Relaxed structures: Ca3Ni2Ga4

Films of Ca3Ni2Ga4 with (010) faces were cut to different thicknesses. Each has the bulk's composition, and bare surfaces. Indices refer to the conventional cell of the ordered crystal (C2/m). The in-plane lattice was held at the bulk's, and all atoms relaxed.

Ca3Ni2Ga4 (C2/m), relaxed in PBEsol:
{"group": "C2/m", "cell": {"a": 10.447, "b": 4.291, "c": 8.079, "beta": 101.8}, "sites": [["Ca", "2a", 0, 0, 0], ["Ca", "4i", 0.1114, 0.5, 0.695], ["Ga", "4i", 0.1113, 0, 0.4115], ["Ga", "4i", 0.2216, 0.5, 0.0845], ["Ni", "4i", 0.1961, 0.5, 0.3711]]}

The (010) surface of Ca3Ni2Ga4 (C2/m), 4.3 Å film, relaxed in r2SCAN:
18
Lattice="8.1647 -0.1369 0 -2.333 10.4882 0 0 0 15.1456" pbc="T T F"
Ga 3.231 3.964 6.203
Ga 2.601 6.388 6.203
Ca 5.549 0.957 6.374
Ca -1.166 5.244 6.441
Ca 0.283 9.395 6.374
Ga 0.309 2.264 6.702
Ga 5.523 8.087 6.702
Ni 2.528 1.933 7.148
Ni 3.304 8.418 7.148
Ni 4.47 3.174 7.998
Ni 1.362 7.178 7.998
Ga 6.689 2.843 8.444
Ga -0.858 7.509 8.444
Ca 0 0 8.705
Ca 1.45 4.151 8.771
Ca 4.382 6.201 8.771
Ga 3.768 1.143 8.943
Ga 2.064 9.208 8.943

The (010) surface of Ca3Ni2Ga4 (C2/m), 4.3 Å film, relaxed in PBEsol:
18
Lattice="8.0789 0.0003 0 -2.1366 10.2263 0 0 0 15.1456" pbc="T T F"
Ga 3.169 3.878 6.114
Ga 2.773 6.348 6.114
Ca 5.506 1.013 6.39
Ca -1.068 5.113 6.402
Ca 0.437 9.213 6.39
Ga 0.357 2.192 6.692
Ga 5.585 8.035 6.692
Ni 2.567 1.884 7.185
Ni 3.375 8.343 7.185
Ni 4.443 3.229 7.961
Ni 1.499 6.997 7.961
Ga 6.653 2.922 8.454
Ga -0.711 7.305 8.454
Ca 0 0 8.743
Ca 1.505 4.1 8.756
Ca 4.437 6.126 8.756
Ga 3.841 1.235 9.031
Ga 2.101 8.991 9.031

The (010) surface of Ca3Ni2Ga4 (C2/m), 6.4 Å film, relaxed in r2SCAN:
27
Lattice="8.1647 -0.1369 0 -2.333 10.4882 0 0 0 17.2911" pbc="T T F"
Ca -1.166 5.244 6.122
Ca 5.234 1.426 6.498
Ga 3.435 3.971 6.488
Ga 2.397 6.381 6.488
Ca 0.597 8.925 6.498
Ga -0.022 2.466 6.83
Ga 5.854 7.885 6.83
Ni 2.199 2.142 7.205
Ni 3.633 8.21 7.205
Ca 0 0 8.646
Ga 3.113 0.654 8.646
Ni 4.068 3.004 8.646
Ga 6.488 3.188 8.646
Ca 1.287 4.49 8.646
Ca 4.545 5.861 8.646
Ga -0.656 7.163 8.646
Ni 1.764 7.348 8.646
Ga 2.719 9.697 8.646
Ni 2.199 2.142 10.086
Ni 3.633 8.21 10.086
Ga -0.022 2.466 10.462
Ga 5.854 7.885 10.462
Ca 5.234 1.426 10.793
Ga 3.435 3.971 10.803
Ga 2.397 6.381 10.803
Ca 0.597 8.925 10.793
Ca -1.166 5.244 11.169

The (010) surface of Ca3Ni2Ga4 (C2/m), 6.4 Å film, relaxed in PBEsol:
27
Lattice="8.0789 0.0003 0 -2.1366 10.2263 0 0 0 17.2911" pbc="T T F"
Ca 5.453 1.189 6.431
Ca 0.489 9.038 6.431
Ga 0.352 2.194 6.488
Ga 3.813 4.044 6.539
Ca -1.068 5.113 6.495
Ga 2.13 6.183 6.539
Ga 5.59 8.033 6.488
Ni 2.637 2.052 6.742
Ni 3.305 8.174 6.742
Ca 0 0 8.646
Ga 3.186 0.945 8.646
Ga 6.857 2.833 8.646
Ni 4.472 3.039 8.646
Ca 1.623 3.977 8.646
Ca 4.319 6.249 8.646
Ni 1.47 7.188 8.646
Ga -0.915 7.393 8.646
Ga 2.756 9.282 8.646
Ni 2.637 2.052 10.549
Ni 3.305 8.174 10.549
Ga 0.352 2.194 10.803
Ga 3.813 4.044 10.752
Ca -1.068 5.113 10.796
Ga 2.13 6.183 10.752
Ga 5.59 8.033 10.803
Ca 5.453 1.189 10.86
Ca 0.489 9.038 10.86

The (010) surface of Ca3Ni2Ga4 (C2/m), 8.6 Å film, relaxed in r2SCAN:
36
Lattice="8.1647 -0.1369 0 -2.333 10.4882 0 0 0 19.4367" pbc="T T F"
Ga 3.735 4.12 6.338
Ga 2.097 6.231 6.338
Ca 5.525 0.941 6.589
Ga 0.569 1.366 6.617
Ca -1.166 5.244 6.557
Ga 5.263 8.985 6.617
Ca 0.307 9.41 6.589
Ni 2.782 2.013 6.835
Ni 3.05 8.339 6.835
Ni 4.646 3.197 8.289
Ni 1.185 7.155 8.289
Ga 6.952 2.627 8.54
Ca 1.599 3.909 8.51
Ca 4.233 6.442 8.51
Ga -1.121 7.724 8.54
Ga 3.157 1.229 8.971
Ga 2.675 9.122 8.971
Ca 0 0 9.226
Ca -1.166 5.244 10.21
Ga 3.841 3.878 10.466
Ga 1.991 6.473 10.466
Ca 5.399 1.198 10.926
Ga 0.046 2.48 10.896
Ga 5.786 7.871 10.896
Ca 0.433 9.153 10.926
Ni 2.352 1.91 11.147
Ni 3.48 8.441 11.147
Ni 4.216 3.095 12.601
Ni 1.615 7.257 12.601
Ga 6.429 3.741 12.82
Ca 1.473 4.166 12.848
Ca 4.358 6.185 12.848
Ga -0.598 6.61 12.82
Ca 0 0 12.879
Ga 3.264 0.987 13.099
Ga 2.568 9.365 13.099

The (010) surface of Ca3Ni2Ga4 (C2/m), 8.6 Å film, relaxed in PBEsol:
36
Lattice="8.0789 0.0003 0 -2.1366 10.2263 0 0 0 19.4367" pbc="T T F"
Ga 3.783 4.085 6.324
Ga 2.159 6.141 6.324
Ca 5.482 1.005 6.548
Ca -1.068 5.113 6.523
Ca 0.46 9.222 6.548
Ga 0.557 1.391 6.645
Ga 5.386 8.836 6.645
Ni 2.782 2.011 6.827
Ni 3.161 8.215 6.827
Ni 4.604 3.167 8.318
Ni 1.338 7.06 8.318
Ga 6.912 2.693 8.512
Ca 1.641 3.856 8.517
Ca 4.302 6.371 8.517
Ga -0.97 7.533 8.512
Ga 3.158 1.186 8.95
Ga 2.784 9.041 8.95
Ca 0 0 9.225
Ca -1.068 5.113 10.211
Ga 3.852 3.928 10.487
Ga 2.09 6.299 10.487
Ca 5.37 1.258 10.92
Ga 0.098 2.42 10.925
Ga 5.844 7.806 10.925
Ca 0.572 8.969 10.92
Ni 2.407 1.946 11.119
Ni 3.536 8.28 11.119
Ni 4.229 3.102 12.61
Ni 1.713 7.125 12.61
Ga 6.454 3.723 12.792
Ga -0.512 6.504 12.792
Ca 0 0 12.914
Ca 1.529 4.109 12.888
Ca 4.414 6.118 12.888
Ga 3.228 1.028 13.113
Ga 2.715 9.199 13.113
